Relaxed structures from a DFT study of interstitial Cl in In2O3 (Ia-3)

They can include metastable forms and reference structures, such as a clean host or a free molecule. Learned potentials proposed many of the starting structures, and made any amorphous part.

A periodic cell (ClIn32O48, charge -1), relaxed in DD-RSH-CAM:
81
Lattice="0 0 -10.1568 0 10.1568 0 10.1568 0 0" pbc="T T T"
In 0.051 0.051 -10.111
O 4.087 1.547 -9.621
O 6.495 3.759 -9.22
O 1.403 6.491 -9.226
O 8.751 8.85 -9.198
O 6.492 0.936 -8.759
O 9.121 1.456 -8.826
O 3.657 4.16 -8.848
O 5.999 6.518 -8.838
O 4.099 8.773 -8.784
O 8.716 6.148 -8.742
O 1.335 9.119 -8.705
O 0.551 4.079 -8.624
Cl 1.82 1.814 -8.348
In 5.075 2.501 -8.049
In 10.134 7.615 -7.967
In 2.114 5.075 -7.662
In 7.22 5.098 -7.653
In 7.976 10.152 -7.623
In 2.87 9.943 -7.455
In 9.949 2.702 -7.291
In 5.073 7.583 -7.269
O 4.159 1.313 -6.506
O 5.997 3.637 -6.486
O 3.677 5.997 -6.525
O 6.436 9.153 -6.505
O 8.68 4.192 -6.422
O 0.943 6.493 -6.404
O 9.15 8.725 -6.413
O 1.539 0.55 -6.081
O 8.772 1.377 -6.063
O 6.451 6.4 -6.061
O 1.315 3.656 -6.004
O 3.742 8.678 -5.968
In 2.502 2.114 -5.087
In 7.584 2.893 -5.091
In 5.025 5.024 -5.139
In 10.137 5.064 -5.057
In 2.511 7.218 -5.063
In 7.604 7.931 -5.095
In 5.107 10.137 -5.098
In 10.121 10.114 -4.998
O 6.519 1.324 -4.164
O 3.639 3.676 -4.167
O 8.726 6.422 -4.095
O 1.421 8.715 -4.014
O 4.103 6.45 -3.762
O 3.759 0.943 -3.668
O 0.937 1.403 -3.671
O 9.155 3.657 -3.727
O 6.402 4.102 -3.713
O 6.067 8.725 -3.739
O 1.325 5.999 -3.645
O 8.803 9.153 -3.647
In 5.1 2.51 -2.943
In 0.006 7.606 -2.852
In 7.311 0.005 -2.556
In 2.894 5.072 -2.58
In 7.932 5.067 -2.559
In 2.196 10.134 -2.546
In 10.153 2.538 -2.186
In 5.068 7.604 -2.231
O 4.194 3.744 -1.485
O 8.851 0.964 -1.411
O 6.15 1.421 -1.448
O 1.378 4.1 -1.392
O 6.424 6.067 -1.437
O 9.154 6.514 -1.36
O 3.749 9.15 -1.436
O 0.964 8.751 -1.312
O 1.456 1.335 -1.042
O 8.726 3.748 -1.012
O 3.657 6.436 -1.009
O 6.514 8.802 -1.009
In 2.704 2.873 -0.217
In 7.616 2.195 -0.028
In 5.065 5.105 -0.026
In 10.114 5.163 -0.041
In 7.606 7.31 0
In 2.538 7.976 -0.009
In 5.163 10.121 -0.049

A periodic cell (ClIn32O48, charge +2, net moment 1 μB), relaxed in HSE06:
81
Lattice="0 0 -10.1568 0 10.1568 0 10.1568 0 0" pbc="T T T"
In 0.016 0.003 -10.137
In 7.605 2.194 -10.143
In 2.558 2.904 -10.117
In 0 5.083 -10.098
In 5.083 5.082 -10.138
In 7.606 7.279 -10.147
In 2.576 7.941 -10.123
O 3.693 1.354 -9.217
O 6.501 3.74 -9.173
O 1.45 6.401 -9.161
O 8.746 8.806 -9.202
O 6.406 0.97 -8.77
O 9.199 1.411 -8.845
O 0.96 3.654 -8.769
O 6.052 6.503 -8.806
O 4.139 8.73 -8.828
O 3.734 4.111 -8.716
O 8.799 6.033 -8.722
O 1.344 9.167 -8.672
In 5.106 2.557 -7.982
In 10.147 7.541 -8.047
In 2.991 0.015 -7.699
In 7.898 10.137 -7.681
In 2.197 5.066 -7.59
In 7.262 5.079 -7.613
In 10.082 2.558 -7.278
In 5.065 7.598 -7.281
O 1.444 0.972 -6.571
O 3.745 6.029 -6.489
O 9.114 8.639 -6.493
O 6.398 9.159 -6.514
O 4.171 1.418 -6.444
O 6.017 3.69 -6.427
O 8.811 4.161 -6.432
O 0.98 6.576 -6.369
O 8.485 1.414 -6.237
O 1.399 3.716 -6.032
O 6.492 6.407 -6.047
O 3.622 8.82 -6.044
In 0.534 9.53 -5.635
In 2.662 2.257 -5.164
In 7.538 2.947 -5.088
In 5.099 5.081 -5.061
In 7.553 7.939 -5.112
In 5.086 10.155 -5.078
In 0.011 5.109 -5.046
In 2.645 7.196 -5.035
Cl 9.806 1.338 -4.502
O 6.483 1.355 -4.095
O 3.68 3.753 -4.095
O 8.756 6.548 -4.055
O 1.527 8.786 -4.029
O 3.683 0.988 -3.684
O 4.165 6.491 -3.703
O 6.095 8.754 -3.735
O 1.037 1.61 -3.58
O 9.213 3.791 -3.628
O 6.435 4.128 -3.638
O 1.39 6.038 -3.631
O 8.855 9.067 -3.572
In 5.083 2.554 -2.868
In 0.109 7.546 -2.773
In 7.261 0.042 -2.519
In 2.919 5.072 -2.495
In 7.956 5.116 -2.498
In 2.266 0.011 -2.447
In 5.115 7.62 -2.177
In 10.132 2.673 -1.99
O 8.84 0.988 -1.443
O 6.431 6.063 -1.401
O 3.781 9.176 -1.411
O 6.057 1.44 -1.348
O 4.118 3.66 -1.329
O 1.371 4.157 -1.339
O 9.209 6.499 -1.293
O 1.03 8.749 -1.305
O 3.679 6.429 -0.957
O 6.528 8.828 -0.98
O 1.437 1.36 -0.946
O 8.698 3.779 -0.876
In 5.106 0.004 -0.023

A periodic cell (ClIn32O48, charge +2, net moment 1 μB), relaxed in DD-RSH-CAM:
81
Lattice="0 0 -10.1568 0 10.1568 0 10.1568 0 0" pbc="T T T"
In 0.013 0.002 -10.137
In 7.609 2.201 -10.135
In 2.555 2.904 -10.12
In -0.001 5.083 -10.101
In 5.085 5.085 -10.142
In 7.606 7.279 -10.15
In 2.574 7.942 -10.123
O 3.699 1.36 -9.214
O 6.494 3.74 -9.172
O 1.438 6.408 -9.165
O 8.75 8.802 -9.193
O 6.412 0.974 -8.777
O 9.204 1.404 -8.837
O 0.962 3.666 -8.769
O 6.053 6.498 -8.807
O 4.135 8.735 -8.824
O 3.73 4.109 -8.726
O 8.794 6.038 -8.731
O 1.347 9.164 -8.671
In 5.109 2.56 -7.984
In 10.142 7.539 -8.046
In 3.005 0.016 -7.705
In 7.899 10.149 -7.672
In 2.196 5.069 -7.596
In 7.261 5.079 -7.616
In 10.079 2.57 -7.28
In 5.066 7.595 -7.283
O 1.475 0.98 -6.579
O 3.742 6.03 -6.485
O 9.129 8.654 -6.475
O 6.407 9.148 -6.506
O 4.184 1.411 -6.448
O 6.023 3.696 -6.432
O 8.808 4.159 -6.434
O 0.984 6.562 -6.381
O 8.485 1.428 -6.248
O 6.48 6.408 -6.057
O 1.399 3.712 -6.036
O 3.626 8.814 -6.043
In 0.572 9.546 -5.67
In 2.677 2.262 -5.175
In 7.538 2.943 -5.091
In 5.101 5.081 -5.064
In 7.56 7.918 -5.12
In 5.093 10.151 -5.079
In 0.002 5.106 -5.044
In 2.642 7.187 -5.04
Cl 9.828 1.345 -4.514
O 6.466 1.36 -4.085
O 3.692 3.749 -4.098
O 8.768 6.538 -4.069
O 1.492 8.774 -4.042
O 3.67 0.984 -3.696
O 4.161 6.487 -3.702
O 6.117 8.752 -3.734
O 1.029 1.601 -3.573
O 9.21 3.786 -3.621
O 6.439 4.126 -3.65
O 1.4 6.033 -3.64
O 8.815 9.055 -3.452
In 5.079 2.562 -2.87
In 0.115 7.522 -2.776
In 2.261 0.004 -2.45
In 7.226 0.065 -2.491
In 2.921 5.072 -2.495
In 7.96 5.116 -2.507
In 5.116 7.618 -2.177
In 10.128 2.67 -1.992
O 8.823 1.003 -1.421
O 6.438 6.067 -1.4
O 3.776 9.175 -1.406
O 6.042 1.448 -1.34
O 4.115 3.671 -1.335
O 1.372 4.15 -1.337
O 9.207 6.49 -1.3
O 1.032 8.749 -1.312
O 1.431 1.359 -0.95
O 3.684 6.434 -0.96
O 6.509 8.827 -0.973
O 8.708 3.777 -0.876
In 5.101 0.007 -0.018

A periodic cell (ClIn32O48, charge +2, atomic moments summing to 0.9 μB), relaxed in r2SCAN:
81
Lattice="0 0 -10.1568 0 10.1568 0 10.1568 0 0" pbc="T T T"
In 7.587 2.188 -10.127
In 2.519 2.887 -10.14
In 10.13 5.044 -10.139
In 5.057 5.065 -10.143
In 2.521 7.938 -10.13
In 10.127 10.146 -10.122
O 3.669 1.359 -9.238
O 6.484 3.73 -9.175
O 1.404 6.394 -9.176
O 8.694 8.786 -9.197
O 9.168 1.407 -8.794
O 0.95 3.64 -8.796
O 8.764 5.983 -8.753
O 6.021 6.489 -8.803
O 4.096 8.712 -8.823
O 6.387 0.948 -8.729
O 3.719 4.102 -8.714
O 1.28 9.178 -8.583
In 10.066 7.501 -8.058
In 5.09 2.554 -7.964
In 2.983 0.053 -7.724
In 2.19 5.085 -7.615
In 7.245 5.052 -7.601
In 7.901 10.125 -7.63
In 10.117 2.56 -7.264
In 5.041 7.587 -7.28
O 1.411 1.02 -6.563
O 8.811 4.135 -6.47
O 3.749 6.013 -6.491
O 9.105 8.648 -6.466
O 6.356 9.15 -6.495
O 4.141 1.416 -6.439
O 6.05 3.632 -6.401
O 0.963 6.662 -6.359
O 8.632 1.382 -6.158
O 1.412 3.776 -6.057
O 6.482 6.396 -6.042
O 3.476 8.84 -6.046
In 0.772 9.362 -5.845
In 2.597 2.249 -5.147
In 5.111 5.035 -5.062
In 10.139 5.094 -5.062
In 7.546 7.926 -5.072
In 5.035 10.134 -5.069
In 7.6 2.874 -5.043
In 2.653 7.129 -4.996
O 6.469 1.315 -4.093
O 3.659 3.734 -4.107
O 8.74 6.462 -4.082
Cl 9.696 0.505 -3.994
O 1.521 8.71 -4.015
O 3.686 0.967 -3.674
O 1.024 1.644 -3.73
O 9.173 3.669 -3.707
O 4.165 6.431 -3.692
O 6 8.715 -3.728
O 6.418 4.085 -3.626
O 1.352 5.987 -3.63
O 8.702 9.135 -3.585
In 5.055 2.533 -2.873
In 0.04 7.544 -2.82
In 2.221 0.016 -2.486
In 7.155 0.017 -2.473
In 2.885 5.036 -2.499
In 7.938 5.081 -2.526
In 5.057 7.594 -2.163
In 10.108 2.607 -2.094
O 8.769 0.959 -1.379
O 1.326 4.113 -1.38
O 6.399 6.033 -1.412
O 3.722 9.172 -1.402
O 5.998 1.439 -1.314
O 4.089 3.638 -1.328
O 9.177 6.488 -1.314
O 0.96 8.737 -1.303
O 1.387 1.331 -0.965
O 6.469 8.799 -0.954
O 8.682 3.744 -0.932
O 3.627 6.408 -0.947
In 7.571 7.247 -0.003
In 5.073 10.143 -0.002
